Tetragonal Zn2GeSnAs4 from first principles

Zn2GeSnAs4 was derived from Zn2GeSiAs4 (I-42m) by replacing Si by Sn.

VASP relaxed the cell in r2SCAN, with PBE PAW potentials (Zn, Ge_d, As, Sn_d), a 500 eV cutoff, Gaussian smearing of 0.1 eV. That geometry also served for the hybrid HSE06 (VASP). A copy was also relaxed with PBEsol (VASP) and the machine-learned potential MACE-MPA-0.

Computing times, on virtual CPUs of a shared AMD EPYC server
Method | k-points | One run
r2SCAN (VASP) | 9×9×9 | not given
r2SCAN (GPAW) | 9×9×9 | 6.3 min on 8 CPUs
PBEsol (VASP) | 9×9×9 | not given
mBEEF (VASP) | 9×9×9 | not given
Hartree-Fock (VASP) | 5×5×5 | not given
HSE06 (VASP) | 5×5×5 | not given
MACE-MPA-0 | n/a | under 1 s on 1 CPU
One run is the wall time to compute the 8-atom cell from scratch, at fixed geometry with those k-points, plus any analysis of its bands, orbitals and charges, which differs between methods.

Band gap (eV): r2SCAN gives 0.03, HSE06 gives 0.42, PBEsol gives 0.00
Formation energy (eV/atom): r2SCAN gives −0.238, PBEsol gives −0.127, MACE-MPA-0 gives −0.171
Volume per atom (Å³): r2SCAN gives 23.85, PBEsol gives 23.69, MACE-MPA-0 gives 24.84
Bulk modulus (GPa): MACE-MPA-0 gives 60

The r2SCAN gap is so narrow that the bands may be crossed or inverted.

At 0 K, MACE-MPA-0 finds no imaginary vibration in a supercell of 64 atoms.

The crystal is tetragonal (I-42m). Its primitive cell in POSCAR format:
Zn2GeSnAs4
1.0
-2.8824 2.8824 5.7418
2.8824 -2.8824 5.7418
2.8824 2.8824 -5.7418
Sn Zn Ge As
1 2 1 4
Direct
0.5 0.5 0
0.25 0.75 0.5
0.75 0.25 0.5
0 0 0
0.1032 0.631 0
0.369 0.369 0.4722
0.631 0.1032 0
0.8968 0.8968 0.5278

Zn has 4 As at 2.44 Å; Sn has 4 As at 2.64 Å; Ge has 4 As at 2.46 Å.